Relaxed structures: LaH2

In LaH2, every La atom was replaced by Sc, Ti or Y. Each began in the structure of LaH2, and the atoms and the lattice relaxed within its symmetry.

LaH2 (Fm-3m), relaxed in r2SCAN (VASP):
{"group": "Fm-3m", "cell": {"a": 5.659}, "sites": [["H", "8c", 0.25, 0.25, 0.25], ["La", "4a", 0, 0, 0]]}

LaH2 (Fm-3m), relaxed in AM05 (Quantum ESPRESSO):
{"group": "Fm-3m", "cell": {"a": 5.61}, "sites": [["H", "8c", 0.25, 0.25, 0.25], ["La", "4a", 0, 0, 0]]}

ScH2 (Fm-3m), relaxed in r2SCAN (VASP):
{"group": "Fm-3m", "cell": {"a": 4.771}, "sites": [["H", "8c", 0.25, 0.25, 0.25], ["Sc", "4a", 0, 0, 0]]}

YH2 (Fm-3m), relaxed in r2SCAN (VASP):
{"group": "Fm-3m", "cell": {"a": 5.198}, "sites": [["H", "8c", 0.25, 0.25, 0.25], ["Y", "4a", 0, 0, 0]]}

YH2 (Fm-3m), relaxed in PBEsol (VASP):
{"group": "Fm-3m", "cell": {"a": 5.15}, "sites": [["H", "8c", 0.25, 0.25, 0.25], ["Y", "4a", 0, 0, 0]]}

YH2 (Fm-3m), relaxed in AM05 (Quantum ESPRESSO):
{"group": "Fm-3m", "cell": {"a": 5.159}, "sites": [["H", "8c", 0.25, 0.25, 0.25], ["Y", "4a", 0, 0, 0]]}

YH2 (Fm-3m), held on the lattice of LaH2, relaxed in r2SCAN (VASP):
{"group": "Fm-3m", "cell": {"a": 5.659}, "sites": [["H", "8c", 0.25, 0.25, 0.25], ["Y", "4a", 0, 0, 0]]}

YH2 (Fm-3m), held on the lattice of LaH2, relaxed in PBEsol (VASP):
{"group": "Fm-3m", "cell": {"a": 5.592}, "sites": [["H", "8c", 0.25, 0.25, 0.25], ["Y", "4a", 0, 0, 0]]}
